Relaxed structures: In5AlAs6

One point defect at a time was put into In5AlAs6: Al-on-In antisite (site 1 of 3); Cu interstitial. The perfect cell has 24 atoms. Its lattice was held, and the atoms relaxed.

In5AlAs6 (R3), relaxed in r2SCAN+rVV10:
{"group": "R3", "cell": {"a": 7.339, "c": 20.913}, "sites": [["Al", "3a", 0, 0, 0.6667], ["As", "3a", 0, 0, 0.1284], ["As", "3a", 0, 0, 0.4557], ["As", "3a", 0, 0, 0.7855], ["As", "9b", 0.0039, 0.6854, 0.6267], ["In", "3a", 0, 0, 0.0027], ["In", "3a", 0, 0, 0.3304], ["In", "9b", 0.0059, 0.6718, 0.5005]]}

A neutral Al-on-In antisite (site 1 of 3) in In5AlAs6 (R3), 24-atom cell, relaxed in r2SCAN:
24
Lattice="3.6838 6.3805 0 7.3676 0 0 0 -4.2537 -14.0036" pbc="T T T"
Al 3.695 -2.1 -13.967
In 3.704 2.107 -13.92
As 3.747 -2.014 -11.449
As 7.241 -0.004 -11.37
As 3.748 2.02 -11.265
In 1.247 -2.099 -10.492
Al 4.929 -0.026 -10.501
In 8.561 2.129 -10.505
As 5.035 -0.026 -7.992
As 1.182 -2.014 -7.836
As 8.513 2.03 -7.85
In 3.691 2.098 -7.084
In 3.699 -2.107 -6.982
Al 7.342 0.001 -7.037
As 7.347 0.009 -4.524
As 3.685 2.107 -4.44
As 7.381 4.265 -4.33
In 8.609 2.093 -3.487
In 4.872 4.259 -3.535
In 4.933 0.032 -3.448
As 4.831 4.157 -0.876
As 4.871 0.119 -0.784
As 8.722 2.108 -0.811
In 7.344 4.25 -0.014

A neutral Al-on-In antisite (site 1 of 3) in In5AlAs6 (R3), 24-atom cell, relaxed in PBEsol:
24
Lattice="3.6733 6.3623 0 7.3466 0 0 0 -4.2416 -13.9505" pbc="T T T"
Al 3.683 -2.096 -13.916
In 3.694 2.1 -13.867
As 3.733 -2.012 -11.404
As 7.224 -0.004 -11.329
As 3.734 2.02 -11.221
In 1.243 -2.091 -10.453
Al 4.913 -0.026 -10.462
In 8.535 2.124 -10.468
As 5.018 -0.026 -7.959
As 1.183 -2.011 -7.805
As 8.491 2.029 -7.821
In 3.681 2.092 -7.061
In 3.69 -2.1 -6.952
Al 7.322 0.002 -7.009
As 7.327 0.01 -4.502
As 3.675 2.101 -4.424
As 7.361 4.254 -4.31
In 8.586 2.087 -3.474
In 4.859 4.247 -3.525
In 4.921 0.032 -3.432
As 4.819 4.148 -0.875
As 4.86 0.113 -0.78
As 8.692 2.1 -0.811
In 7.323 4.235 -0.019

A neutral Al-on-In antisite (site 1 of 3) in In5AlAs6 (R3), 24-atom cell, relaxed in r2SCAN+rVV10:
24
Lattice="3.6693 6.3554 0 7.3386 0 0 0 -4.237 -13.942" pbc="T T T"
Al 3.68 -2.092 -13.905
In 3.69 2.099 -13.857
As 3.732 -2.006 -11.399
As 7.213 -0.004 -11.323
As 3.733 2.013 -11.213
Al 4.91 -0.027 -10.454
In 8.526 2.121 -10.46
In 1.243 -2.089 -10.446
As 5.015 -0.027 -7.957
As 1.179 -2.006 -7.8
As 8.479 2.023 -7.816
In 3.677 2.089 -7.057
Al 7.313 0.002 -7.005
In 3.686 -2.098 -6.948
As 7.317 0.01 -4.504
As 3.67 2.098 -4.423
As 7.353 4.249 -4.307
In 8.576 2.083 -3.47
In 4.852 4.242 -3.522
In 4.915 0.033 -3.429
As 4.811 4.142 -0.875
As 4.853 0.119 -0.779
As 8.687 2.098 -0.808
In 7.315 4.232 -0.019

A neutral Cu interstitial in In5AlAs6 (R3), 24-atom cell, relaxed in r2SCAN:
25
Lattice="3.6838 6.3805 0 7.3676 0 0 0 -4.2537 -14.0036" pbc="T T T"
Cu 3.728 -0.031 -12.71
As 3.733 -2.192 -11.555
As 7.457 -0.063 -11.483
As 3.728 2.034 -11.377
In 1.317 -2.157 -10.548
In 8.637 2.04 -10.509
In 5.082 -0.109 -10.406
As 1.182 -2.05 -7.9
As 8.509 1.979 -7.87
As 5.034 -0.073 -7.807
In 3.674 2.102 -7.114
Al 7.383 -0.05 -7.042
In 7.345 4.189 -6.986
As 7.344 -0.02 -4.554
As 3.665 2.101 -4.485
As 7.344 4.225 -4.346
In 4.91 0.007 -3.567
In 8.598 2.066 -3.568
In 4.841 4.236 -3.58
As 4.871 0.105 -0.922
As 1.396 2.121 -0.923
As 4.884 4.131 -0.9
In 7.363 0.082 -0.11
Al 3.696 2.084 -0.089
In 7.429 4.246 -0.11

A neutral Cu interstitial in In5AlAs6 (R3), 24-atom cell, relaxed in PBEsol:
25
Lattice="3.6733 6.3623 0 7.3466 0 0 0 -4.2416 -13.9505" pbc="T T T"
Cu 3.705 -0.031 -12.661
As 3.73 -2.186 -11.509
As 7.441 -0.061 -11.439
As 3.723 2.026 -11.333
In 1.32 -2.151 -10.514
In 8.619 2.034 -10.467
In 5.069 -0.11 -10.367
As 1.176 -2.049 -7.876
As 5.007 -0.074 -7.772
As 8.481 1.981 -7.838
In 3.658 2.098 -7.093
Al 7.358 -0.052 -7.02
In 7.315 4.176 -6.954
As 7.319 -0.02 -4.536
As 3.65 2.096 -4.47
As 7.317 4.212 -4.322
In 4.892 0.007 -3.559
In 8.57 2.059 -3.555
In 4.819 4.225 -3.562
As 4.866 0.099 -0.923
As 1.395 2.118 -0.92
As 4.88 4.124 -0.893
In 7.348 0.082 -0.11
Al 3.695 2.077 -0.09
In 7.416 4.235 -0.11

A neutral Cu interstitial in In5AlAs6 (R3), 24-atom cell, relaxed in r2SCAN+rVV10:
25
Lattice="3.6693 6.3554 0 7.3386 0 0 0 -4.237 -13.942" pbc="T T T"
Cu 3.687 -0.029 -12.652
As 3.725 -2.189 -11.504
As 7.431 -0.063 -11.437
As 3.719 2.03 -11.323
In 1.319 -2.146 -10.501
In 8.607 2.03 -10.459
In 5.064 -0.112 -10.363
As 1.176 -2.042 -7.867
As 5.01 -0.076 -7.773
As 8.471 1.972 -7.834
In 3.657 2.093 -7.09
Al 7.351 -0.051 -7.011
In 7.312 4.172 -6.95
As 7.314 -0.021 -4.534
As 3.649 2.094 -4.471
As 7.312 4.207 -4.321
In 4.889 0.008 -3.554
In 8.564 2.056 -3.553
In 4.817 4.219 -3.559
As 4.859 0.105 -0.92
As 1.397 2.116 -0.92
As 4.866 4.118 -0.894
In 7.341 0.087 -0.107
Al 3.688 2.073 -0.089
In 7.403 4.231 -0.115
